Relaxed structures: NbTiSiGe

Hydrostatic pressure was applied to NbTiSiGe. The atoms and the lattice relaxed at each pressure.

NbTiSiGe (Pmmm), at 2.5 GPa, relaxed in PBE (Quantum ESPRESSO):
{"group": "Pmmm", "cell": {"a": 3.621, "b": 3.789, "c": 4.579}, "sites": [["Ge", "1g", 0, 0.5, 0.5], ["Nb", "1d", 0.5, 0, 0.5], ["Si", "1f", 0.5, 0.5, 0], ["Ti", "1a", 0, 0, 0]]}

NbTiSiGe (Pmmm), at 5 GPa, relaxed in PBE (Quantum ESPRESSO):
{"group": "Pmmm", "cell": {"a": 3.604, "b": 3.778, "c": 4.537}, "sites": [["Ge", "1g", 0, 0.5, 0.5], ["Nb", "1d", 0.5, 0, 0.5], ["Si", "1f", 0.5, 0.5, 0], ["Ti", "1a", 0, 0, 0]]}

NbTiSiGe (Pmmm), at 10 GPa, relaxed in PBE (Quantum ESPRESSO):
{"group": "Pmmm", "cell": {"a": 3.574, "b": 3.758, "c": 4.462}, "sites": [["Ge", "1g", 0, 0.5, 0.5], ["Nb", "1d", 0.5, 0, 0.5], ["Si", "1f", 0.5, 0.5, 0], ["Ti", "1a", 0, 0, 0]]}
